Crystal record: AgInAu2Sn (P3m1)

The starting structure is that of Au3In2 (P-3m1), with 1/2 of the In replaced by Ag and 1/3 of the Au replaced by Sn in one ordered arrangement.

PBE: plane-wave DFT (GPAW), gave the structure
PET-OMat-S: machine-learned potential, relaxed for itself
PBEsol: plane-wave DFT (VASP), relaxed for itself

Computing times, on virtual CPUs of a shared server
Method | k-points | One run
PBE (GPAW) | 10×10×6 | 2 min on 2 CPUs
PBEsol (VASP) | 10×10×6 | not given
r2SCAN (VASP) | 10×10×6 | not given
PET-OMat-S | n/a | under 1 s on 1 CPU
One run is the wall time to compute the 5-atom cell from scratch, at fixed geometry with those k-points, plus any analysis of its bands, orbitals and charges, which differs between methods.

A machine-learned potential finds that this structure, once disturbed, distorts and gains at least 10 meV per atom. The density of states is a broadened average over interpolated bands, and can be 20% or more from the value at the Fermi level itself. The k-mesh alone can make changes of about 3% in the density of states, so its trend here is hardly resolved.

The crystal is trigonal, P3m1 (No. 156), with a = 4.615 Å, c = 6.126 Å. Its sites are Ag 1a (0, 0, 0.650); In 1b (1/3, 2/3, 0.366); Sn 1c (2/3, 1/3, 0.979); Au 1b (1/3, 2/3, 0.819), 1a (0, 0, 0.186).

Property | PBE | PET-OMat-S | PBEsol
Formation energy (eV/atom) | −0.107 | −0.108 | −0.100
Volume per atom (Å³) | 22.59 | 22.76 | 21.12
Density of states at E_F (states/eV per atom) | 0.33 | n/a | 0.32

It has no band gap in PBE.

At 0 K, PET-OMat-S finds almost no stiffness against one strain.